Relaxed structures: FeGe2

In FeGe2, one Fe atom in 8 was replaced by Cr or Os. All runs used one cell of 24 atoms, in which the atoms and the lattice relaxed.

FeGe2 (I4/mcm), spin-polarized, relaxed in HSE03 (doubtful):
{"group": "I4/mcm", "cell": {"a": 6.039, "c": 4.973}, "sites": [["Fe", "4a", 0, 0, 0.25], ["Ge", "8h", 0.1537, 0.3463, 0]]}

Cr substituting for Fe in FeGe2 (I4/mcm), 1 in 8, spin-polarized, relaxed in PBEsol:
{"group": "I422", "cell": {"a": 8.244, "c": 9.75}, "sites": [["Cr", "2a", 0, 0, 0], ["Fe", "2b", 0, 0, 0.5], ["Fe", "4c", 0, 0.5, 0], ["Fe", "4d", 0, 0.5, 0.25], ["Fe", "4e", 0, 0, 0.2481], ["Ge", "16k", 0.0925, 0.249, 0.3739], ["Ge", "16k", 0.0949, 0.2515, 0.8758]]}

Cr substituting for Fe in FeGe2 (I4/mcm), 1 in 8, spin-polarized, relaxed in r2SCAN (doubtful):
{"group": "I422", "cell": {"a": 8.388, "c": 9.852}, "sites": [["Cr", "2a", 0, 0, 0], ["Fe", "2b", 0, 0, 0.5], ["Fe", "4c", 0, 0.5, 0], ["Fe", "4d", 0, 0.5, 0.25], ["Fe", "4e", 0, 0, 0.2545], ["Ge", "16k", 0.095, 0.2491, 0.3741], ["Ge", "16k", 0.0961, 0.2475, 0.8738]]}

Cr substituting for Fe in FeGe2 (I4/mcm), 1 in 8, spin-polarized, relaxed in HSE03 (doubtful):
{"group": "I422", "cell": {"a": 8.551, "c": 10.04}, "sites": [["Cr", "2a", 0, 0, 0], ["Fe", "2b", 0, 0, 0.5], ["Fe", "4c", 0, 0.5, 0], ["Fe", "4d", 0, 0.5, 0.25], ["Fe", "4e", 0, 0, 0.2568], ["Ge", "16k", 0.0943, 0.2515, 0.8692], ["Ge", "16k", 0.098, 0.2503, 0.3719]]}

Cr substituting for Fe in FeGe2 (I4/mcm), 1 in 8, spin-polarized, relaxed in HSE06 (doubtful):
{"group": "I422", "cell": {"a": 8.486, "c": 10.029}, "sites": [["Cr", "2a", 0, 0, 0], ["Fe", "2b", 0, 0, 0.5], ["Fe", "4c", 0, 0.5, 0], ["Fe", "4d", 0, 0.5, 0.25], ["Fe", "4e", 0, 0, 0.2569], ["Ge", "16k", 0.0936, 0.2514, 0.8672], ["Ge", "16k", 0.0978, 0.2506, 0.3709]]}

Os substituting for Fe in FeGe2 (I4/mcm), 1 in 8, spin-polarized, relaxed in PBEsol:
{"group": "I422", "cell": {"a": 8.25, "c": 9.88}, "sites": [["Fe", "2b", 0, 0, 0.5], ["Fe", "4c", 0, 0.5, 0], ["Fe", "4d", 0, 0.5, 0.25], ["Fe", "4e", 0, 0, 0.2593], ["Ge", "16k", 0.0941, 0.2511, 0.3759], ["Ge", "16k", 0.0946, 0.2534, 0.872], ["Os", "2a", 0, 0, 0]]}

Os substituting for Fe in FeGe2 (I4/mcm), 1 in 8, spin-polarized, relaxed in r2SCAN (doubtful):
{"group": "I422", "cell": {"a": 8.401, "c": 9.938}, "sites": [["Fe", "2b", 0, 0, 0.5], ["Fe", "4c", 0, 0.5, 0], ["Fe", "4d", 0, 0.5, 0.25], ["Fe", "4e", 0, 0, 0.2584], ["Ge", "16k", 0.0961, 0.2505, 0.3762], ["Ge", "16k", 0.0971, 0.2526, 0.875], ["Os", "2a", 0, 0, 0]]}

Os substituting for Fe in FeGe2 (I4/mcm), 1 in 8, spin-polarized, relaxed in HSE03 (doubtful):
{"group": "I422", "cell": {"a": 8.538, "c": 10.064}, "sites": [["Fe", "2b", 0, 0, 0.5], ["Fe", "4c", 0, 0.5, 0], ["Fe", "4d", 0, 0.5, 0.25], ["Fe", "4e", 0, 0, 0.258], ["Ge", "16k", 0.0968, 0.2513, 0.381], ["Ge", "16k", 0.0984, 0.2517, 0.8811], ["Os", "2a", 0, 0, 0]]}

Os substituting for Fe in FeGe2 (I4/mcm), 1 in 8, spin-polarized, relaxed in HSE06 (doubtful):
{"group": "I422", "cell": {"a": 8.521, "c": 10.063}, "sites": [["Fe", "2b", 0, 0, 0.5], ["Fe", "4c", 0, 0.5, 0], ["Fe", "4d", 0, 0.5, 0.25], ["Fe", "4e", 0, 0, 0.2581], ["Ge", "16k", 0.0969, 0.2513, 0.3813], ["Ge", "16k", 0.0984, 0.2518, 0.8814], ["Os", "2a", 0, 0, 0]]}
